Monoclinic Rb2OsO2F4 from first principles

The starting structure is a calculated one, made by putting other elements into a structure from the Materials Project or the Crystallography Open Database and relaxing it with the learned potential PET-OMat.

How was it computed?
r2SCAN: meta-GGA DFT (our DFT code), gave the structure
HSE06: hybrid DFT (VASP), at the r2SCAN geometry
PBEsol: plane-wave DFT (our DFT code), relaxed for itself

Computing times, on virtual CPUs of a shared AMD EPYC server
Method | k-points | One run
r2SCAN (our DFT code) | 5×5×5 | 46 s on 1 CPU
PBEsol (our DFT code) | 5×5×5 | 19 s on 1 CPU
r2SCAN+D3(BJ)-ATM (our DFT code) | 5×5×5 | 28 s on 1 CPU
r2SCAN-L (VASP) | 5×5×5 | not given
HSE06 (VASP) | 3×3×3 | not given
HISS (our DFT code) | 3×3×3 | 49 s on 1 CPU
One run is the wall time to compute the 9-atom cell from scratch, at fixed geometry with those k-points, plus any analysis of its bands, orbitals and charges, which differs between methods.

Spin-orbit coupling is left out of the properties listed below, though the crystal holds Os.

Where are the atoms?
The crystal is monoclinic, C2/m (No. 12), with a = 10.112 Å, b = 6.115 Å, c = 4.768 Å, β = 90.9°. Its sites are O 4i (0.1343, 0, 0.231); F 8j (0.4154, 0.260, 0.212); Rb 4i (0.6634, 0, 0.298); Os 2a (0, 0, 0). Os has 4 F at 1.98 and 2 O at 1.74 Å.

What does the calculation predict?
Property | Method and value
Band gap (eV) | r2SCAN gives 1.66, HSE06 gives 3.18, PBEsol gives 1.19
Formation energy (eV/atom) | r2SCAN gives −2.245, PBEsol gives −2.063
Volume per atom (Å³) | r2SCAN gives 16.38, PBEsol gives 16.42
Mean static permittivity | r2SCAN gives 7.3
Bulk modulus (GPa) | PBEsol gives 25
Mean electronic permittivity | r2SCAN gives 2.55

In r2SCAN the gap is direct; the valence edge is mainly Os d and F p; the conduction edge is mainly Os d and O p. The hybrid HISS in our DFT code disagrees on the band gap, giving 4.19 eV. The Bethe-Salpeter method HSE06+BSE in the program VASP has no result, as its attraction between an electron and a hole came out nearly as large as the gap, or larger.

What is known of its stability?
At 0 K, r2SCAN finds no imaginary vibration at the zone centre.